Magnetic moments of Mn3As2P10 (P21/c)

The starting structure is that of FeP4 (P21/c), with Fe replaced by Mn, and the P on one of its sites replaced by As.

Method
VASP relaxed the atoms and the lattice in PBE, with PBE PAW potentials (P, Mn_pv, As), a 520 eV cutoff, Gaussian smearing of 0.1 eV and 6×2×4 k-points along the computed cell's own vectors. The spins are collinear and spin–orbit coupling is left out, so no moment has an orbital part. An atom's moment is the part within a sphere round it, so the atoms' moments needn't add up to the cell's. In a test, such moments on V to Ni lay typically 0.2 to 0.4 μB from measured ordered moments. In a test, a search of spin orders like the one below ended with antiparallel spins for three in four known antiferromagnets, and with parallel ones for seven in eight ferromagnets.

Computing times, on virtual CPUs of a shared Intel Xeon server
Method | k-points | Work | Runs | Total CPU time
PBE (VASP) | 6×2×4 | 1 cell of 30 atoms, relaxed | 6 | 23 h
A total includes any relaxation, mostly from another method's geometry, and further runs for band edges, spin states, other properties or references, whose cells and meshes can differ.

The PBE formation energy is against the pure elements, each relaxed by the same method, and has no fitted corrections. In a test on known compounds, such values lay typically 0.05 eV per atom from measured enthalpies, and over 0.18 in one case of ten. It doesn't show whether the crystal is stable against other compounds.

Structure
The crystal is monoclinic, P21/c (No. 14), with a = 4.856 Å, b = 13.851 Å, c = 7.119 Å, β = 102.4°. These and the sites are of the conventional cell, and the computed one has 30 atoms.

Element | Site | Position | Spin moment in PBE (μB)
P | 4e | 0.5013, 0.2203, 0.0457 | −0.02
P | 4e | 0.0712, 0.2252, 0.3751 | −0.02
P | 4e | 0.3446, 0.8884, 0.1316 | 0.00
P | 4e | 0.2583, 0.1138, 0.2044 | −0.02
P | 4e | 0.3828, 0.5602, 0.0612 | −0.02
Mn | 4e | 0.8555, 0.3302, 0.1329 | 0.98
Mn | 2a | 0, 0, 0 | 1.27
As | 4e | 0.2065, 0.4481, 0.2470 | 0.00

Results
Property | Method and value
Net spin moment of the 30-atom cell | PBE gives 5.97 μB
Formation energy | PBE gives −0.251 eV/atom
Volume | PBE gives 15.59 Å³ per atom

In PBE the state given has parallel spins, and no gap or one of under 0.1 eV. Its spins started with sizes of 4 μB on Mn. The crystal was first relaxed from a start with parallel spins, and two other patterns of signs were then tried at that geometry. The first state is the one given. The nearest other had antiparallel spins that cancel, and lay 10 meV per atom of Mn above it. An order that wasn't tried may lie lower. The relaxation kept the symmetry of the atoms and their starting spins. Any distortions of under 0.02 Å were then averaged out.